ScPtCdAl (F-43m)

This crystal was derived from ScAuCdAl (F-43m; itself made from DyHg2Cd by substitution) by replacing Au by Pt.

How was it computed?
PBEsol: plane-wave DFT (VASP), gave the structure
PET-OMat-S: machine-learned potential, relaxed for itself
r2SCAN: meta-GGA DFT (Quantum ESPRESSO), at the PBEsol geometry
LDA: plane-wave DFT (GPAW), relaxed for itself

Computing times, on virtual CPUs of a shared server
Method | k-points | One run
PBEsol (VASP) | 10×10×10 | not given
LDA (GPAW) | 10×10×10 | 75 s on 2 CPUs
r2SCAN (Quantum ESPRESSO) | 10×10×10 | not given
PET-OMat-S | n/a | under 1 s on 1 CPU
One run is the wall time to compute the 4-atom cell from scratch, at fixed geometry with those k-points, plus any analysis of its bands, orbitals and charges, which differs between methods.

A machine-learned potential finds that this structure, once disturbed, distorts and gains at least 90 meV per atom. The density of states is a broadened average over interpolated bands, and can be 20% or more from the value at the Fermi level itself. The Fermi velocity is from interpolated bands, which at times puts it 10 to 20% too low.

What does the calculation predict?
Formation energy (eV/atom): PBEsol gives −0.563, PET-OMat-S gives −0.539
Volume per atom (Å³): PBEsol gives 17.32, PET-OMat-S gives 18.03, LDA gives 16.71
Density of states at E_F (states/eV per atom): PBEsol gives 0.46, r2SCAN gives 0.42, LDA gives 0.44
Mean Fermi velocity (10⁵ m/s): PBEsol gives 5.0, r2SCAN gives 5.4, LDA gives 4.8

It has no band gap in PBEsol.

What is known of its stability?
At 0 K, PET-OMat-S finds almost no stiffness against one strain.

Where are the atoms?
The crystal is cubic, F-43m (No. 216), with a = 6.520 Å. Its sites are Al 4d (1/4, 1/4, 3/4); Sc 4a (0, 0, 0); Cd 4b (0, 0, 1/2); Pt 4c (1/4, 1/4, 1/4).